Crystal record: Sr2PbO4 (P21/m)

This crystal was modelled from Sr2GeS4 (P21/m) by replacing S by O, then replacing Ge by Pb.

Structure relaxed by r2SCAN in our DFT code. Relaxed separately: the hybrid HSE06 (our DFT code) and PBEsol (our DFT code).

Computing times, on virtual CPUs of a shared AMD EPYC server
Method | k-points | One run
r2SCAN (our DFT code) | 5×5×4 | 1.7 min on 1 CPU
PBEsol (our DFT code) | 5×5×4 | 57 s on 1 CPU
MS-B86bl (VASP) | 5×5×4 | not given
r2SCAN+rVV10 (our DFT code) | 5×5×4 | 47 s on 1 CPU
HSE06 (our DFT code) | 3×3×3 | 45 s on 2 CPUs
revPBE0 (our DFT code) | 3×3×3 | 47 s on 2 CPUs
One run is the wall time to compute the 14-atom cell from scratch, at fixed geometry with those k-points, plus any analysis of its bands, orbitals and charges, which differs between methods. Semilocal runs correct the energies, forces and stresses of HSE06 (our DFT code) and revPBE0 (our DFT code) for a coarse k-mesh, and a single run's time leaves them out.

A machine-learned potential finds that this structure, once disturbed, distorts and gains at least 72 meV per atom. Spin-orbit coupling is left out of the properties listed below, though the crystal holds Pb. The HSE06 k-mesh is coarse, which can put its gap about 0.05 eV off.

{"space_group": "P21/m (No. 11)", "abc_angstrom": [6.309, 6.312, 6.937], "angles": [90, 108.22, 90], "sites": [["O", "2e", 0.5175, 0.25, 0.6529], ["O", "2e", 0.5121, 0.25, 0.1056], ["O", "4f", 0.0462, 0.0188, 0.7537], ["Pb", "2e", 0.2979, 0.25, 0.8144], ["Sr", "2e", 0.1576, 0.75, 0.0286], ["Sr", "2e", 0.7592, 0.25, 0.4486]]}

Sr has 6 O at 2.38 to 2.74 Å; Pb has 4 O at 2.04 to 2.10 Å.

Property | r2SCAN | HSE06 | PBEsol
Band gap (eV) | 2.01 | 3.18 | 1.54
Formation energy (eV/atom) | −2.065 | −1.872 | −1.930
Volume per atom (Å³) | 18.75 | 18.86 | 18.50
Harmonic-mean electron mass (m_e) | 0.526 | 0.515 | 0.478
Long-wavelength refractive index | 1.88 | n/a | 1.97
Highest TO phonon at Γ (cm⁻¹) | 644 | 664 | 631

In r2SCAN the gap is nearly direct; the valence edge is mainly O p.

A sample of this composition has been made, with a cell that fits Pbam (quoted by Zhao et al., 2015).

At 0 K, r2SCAN finds it unstable, with imaginary vibration at the zone centre (down to 101i cm⁻¹).